Relaxed structures: Ag2ZnIn

Films of Ag2ZnIn with (100) faces were cut to different thicknesses. Each has the bulk's composition, and bare surfaces. Indices refer to the conventional cell of the ordered crystal (I4/mmm). On the tetragonal axes of the simpler crystal in which Zn and In aren't told apart, (100) is of the type {110}. The in-plane lattice was held at the bulk's, and all atoms relaxed.

Ag2ZnIn (I4/mmm), relaxed in PBEsol:
{"group": "I4/mmm", "cell": {"a": 4.131, "c": 8.105}, "sites": [["Ag", "4d", 0, 0.5, 0.25], ["In", "2b", 0, 0, 0.5], ["Zn", "2a", 0, 0, 0]]}

The (100) surface of Ag2ZnIn (I4/mmm), 4.1 Å film, relaxed in r2SCAN:
8
Lattice="8.2498 0 0 0 4.1545 0 0 0 15.0653" pbc="T T F"
In 0 2.077 6.046
Ag 2.416 0 6.637
Ag 5.833 0 6.637
Zn 4.125 2.077 7.064
Zn 0 0 8.001
Ag 1.708 2.077 8.428
Ag 6.541 2.077 8.428
In 4.125 0 9.019

The (100) surface of Ag2ZnIn (I4/mmm), 4.1 Å film, relaxed in PBEsol:
8
Lattice="8.1047 0 0 0 4.1306 0 0 0 15.0653" pbc="T T F"
In 0 2.065 6.093
Ag 2.314 0 6.616
Ag 5.791 0 6.616
Zn 4.052 2.065 6.922
Zn 0 0 8.143
Ag 1.739 2.065 8.45
Ag 6.366 2.065 8.45
In 4.052 0 8.972

The (100) surface of Ag2ZnIn (I4/mmm), 6.2 Å film, relaxed in r2SCAN:
12
Lattice="8.2498 0 0 0 4.1545 0 0 0 17.1307" pbc="T T F"
In 0 2.077 6.321
Ag 2.156 0 6.513
Ag 6.093 0 6.513
Zn 4.125 2.077 6.585
Zn 0 0 8.565
In 4.125 0 8.565
Ag 1.904 2.077 8.565
Ag 6.346 2.077 8.565
Zn 4.125 2.077 10.546
Ag 2.156 0 10.617
Ag 6.093 0 10.617
In 0 2.077 10.809

The (100) surface of Ag2ZnIn (I4/mmm), 6.2 Å film, relaxed in PBEsol:
12
Lattice="8.1047 0 0 0 4.1306 0 0 0 17.1307" pbc="T T F"
In 0 2.065 6.296
Ag 2.109 0 6.525
Ag 5.996 0 6.525
Zn 4.052 2.065 6.557
Zn 0 0 8.565
In 4.052 0 8.565
Ag 1.862 2.065 8.565
Ag 6.243 2.065 8.565
Ag 2.109 0 10.606
Ag 5.996 0 10.606
Zn 4.052 2.065 10.574
In 0 2.065 10.834

The (100) surface of Ag2ZnIn (I4/mmm), 8.3 Å film, relaxed in r2SCAN:
16
Lattice="8.2498 0 0 0 4.1545 0 0 0 19.196" pbc="T T F"
In 0 2.077 6.095
Ag 2.151 0 6.545
Ag 6.099 0 6.545
Zn 4.125 2.077 6.645
Zn 0 0 8.416
Ag 1.96 2.077 8.51
Ag 6.29 2.077 8.51
In 4.125 0 8.655
In 0 2.077 10.541
Ag 2.165 0 10.686
Ag 6.085 0 10.686
Zn 4.125 2.077 10.78
Zn 0 0 12.551
Ag 1.974 2.077 12.651
Ag 6.276 2.077 12.651
In 4.125 0 13.101

The (100) surface of Ag2ZnIn (I4/mmm), 8.3 Å film, relaxed in PBEsol:
16
Lattice="8.1047 0 0 0 4.1306 0 0 0 19.196" pbc="T T F"
In 0 2.065 6.171
Ag 2.092 0 6.564
Ag 6.012 0 6.564
Zn 4.052 2.065 6.624
Zn 0 0 8.466
Ag 1.937 2.065 8.532
Ag 6.168 2.065 8.532
In 4.052 0 8.632
In 0 2.065 10.564
Ag 2.116 0 10.664
Ag 5.989 0 10.664
Zn 4.052 2.065 10.73
Zn 0 0 12.572
Ag 1.96 2.065 12.632
Ag 6.145 2.065 12.632
In 4.052 0 13.025
